Relaxed structures: MnBiSbTe4

In a sheet of MnBiSbTe4, every Te atom was replaced by S or Se. Each began in the structure of MnBiSbTe4, and the atoms and the in-plane lattice relaxed within its symmetry.

A sheet of MnBiSbS4, spin-polarized, relaxed in PBEsol (GPAW):
7
Lattice="-3.8384 0 0 1.9192 -3.3241 0 0 0 22.345" pbc="T T F"
S 0 0 6.449
Bi -1.919 -1.108 7.964
S 0 -2.216 9.944
Mn 0 0 11.264
S -1.919 -1.108 12.59
Sb 0 -2.216 14.457
S 0 0 15.877

A sheet of MnBiSbSe4, spin-polarized, relaxed in PBEsol (GPAW):
7
Lattice="-3.9816 0 0 1.9908 -3.4482 0 0 0 22.842" pbc="T T F"
Se 0 0 6.454
Bi -1.991 -1.149 8.071
Se 0 -2.299 10.124
Mn 0 0 11.513
Se -1.991 -1.149 12.909
Sb 0 -2.299 14.852
Se 0 0 16.38
